Relaxed structures: WRuIr2O8

Biaxial strain was applied to WRuIr2O8 in the (001) plane. Positive strain is tensile. Indices refer to the conventional cell of the ordered crystal (Pmmm). The atoms and the rest of the lattice relaxed, so that the only stress is the imposed one.

WRuIr2O8 (Pmmm), -1.5% biaxial strain in the (001) plane, relaxed in PBE (VASP):
{"group": "Pmmm", "cell": {"a": 3.079, "b": 6.385, "c": 6.617}, "sites": [["Ir", "1d", 0.5, 0, 0.5], ["Ir", "1f", 0.5, 0.5, 0], ["O", "2m", 0, 0.3027, 0], ["O", "2n", 0, 0.2007, 0.5], ["O", "2s", 0.5, 0, 0.1946], ["O", "2t", 0.5, 0.5, 0.3033], ["Ru", "1a", 0, 0, 0], ["W", "1g", 0, 0.5, 0.5]]}

WRuIr2O8 (Pmmm), -3% biaxial strain in the (001) plane, relaxed in PBE (VASP):
{"group": "Pmmm", "cell": {"a": 3.032, "b": 6.288, "c": 6.672}, "sites": [["Ir", "1d", 0.5, 0, 0.5], ["Ir", "1f", 0.5, 0.5, 0], ["O", "2m", 0, 0.3018, 0], ["O", "2n", 0, 0.2003, 0.5], ["O", "2s", 0.5, 0, 0.1963], ["O", "2t", 0.5, 0.5, 0.3011], ["Ru", "1a", 0, 0, 0], ["W", "1g", 0, 0.5, 0.5]]}

WRuIr2O8 (Pmmm), -4.5% biaxial strain in the (001) plane, relaxed in PBE (VASP):
{"group": "Pmmm", "cell": {"a": 2.986, "b": 6.191, "c": 6.731}, "sites": [["Ir", "1d", 0.5, 0, 0.5], ["Ir", "1f", 0.5, 0.5, 0], ["O", "2m", 0, 0.301, 0], ["O", "2n", 0, 0.2001, 0.5], ["O", "2s", 0.5, 0, 0.1989], ["O", "2t", 0.5, 0.5, 0.2992], ["Ru", "1a", 0, 0, 0], ["W", "1g", 0, 0.5, 0.5]]}

WRuIr2O8 (Pmmm), -4.5% biaxial strain in the (001) plane, other dimensions held, relaxed in PBE (VASP):
{"group": "Pmmm", "cell": {"a": 2.986, "b": 6.191, "c": 6.561}, "sites": [["Ir", "1d", 0.5, 0, 0.5], ["Ir", "1f", 0.5, 0.5, 0], ["O", "2m", 0, 0.3011, 0], ["O", "2n", 0, 0.1999, 0.5], ["O", "2s", 0.5, 0, 0.1973], ["O", "2t", 0.5, 0.5, 0.2996], ["Ru", "1a", 0, 0, 0], ["W", "1g", 0, 0.5, 0.5]]}
